Relaxed structures: PbTiO3

In PbTiO3, a fraction x of the Pb atoms was replaced by Sn. Every composition used one cell of 10 atoms with 2 of these sites, and the atoms and the lattice relaxed.

PbTiO3 (P4mm), relaxed in vdW-DF2 (VASP) (doubtful: it relaxed to a cell whose proportions differ from the given one's by over 8%):
{"group": "P4mm", "cell": {"a": 3.888, "c": 4.905}, "sites": [["O", "1a", 0, 0, 0.8455], ["O", "2c", 0, 0.5, 0.374], ["Pb", "1b", 0.5, 0.5, 0.0407], ["Ti", "1a", 0, 0, 0.4845]]}

SnPbTi2O6 (I4mm), relaxed in LDA (ABINIT) (doubtful: it relaxed to a cell whose proportions differ from the given one's by over 8%):
{"group": "I4mm", "cell": {"a": 5.404, "c": 8.34}, "sites": [["O", "4b", 0, 0.5, 0.4435], ["O", "8c", 0.2457, 0.2457, 0.1865], ["Pb", "2a", 0, 0, 0.4989], ["Sn", "2a", 0, 0, 0.0193], ["Ti", "4b", 0, 0.5, 0.2339]]}

SnPbTi2O6 (I4mm), relaxed in vdW-DF2 (VASP):
{"group": "I4mm", "cell": {"a": 5.487, "c": 9.863}, "sites": [["O", "4b", 0, 0.5, 0.4208], ["O", "8c", 0.2473, 0.2473, 0.184], ["Pb", "2a", 0, 0, 0.5171], ["Sn", "2a", 0, 0, 0.0385], ["Ti", "4b", 0, 0.5, 0.2428]]}

SnTiO3 (P4mm), relaxed in LDA (ABINIT):
{"group": "P4mm", "cell": {"a": 3.776, "c": 4.315}, "sites": [["O", "1a", 0, 0, 0.8774], ["O", "2c", 0, 0.5, 0.3617], ["Sn", "1b", 0.5, 0.5, 0.0403], ["Ti", "1a", 0, 0, 0.4778]]}

SnTiO3 (P4mm), relaxed in vdW-DF2 (VASP):
{"group": "P4mm", "cell": {"a": 3.875, "c": 4.915}, "sites": [["O", "1b", 0.5, 0.5, 0.8409], ["O", "2c", 0, 0.5, 0.3623], ["Sn", "1a", 0, 0, 0.067], ["Ti", "1b", 0.5, 0.5, 0.4863]]}
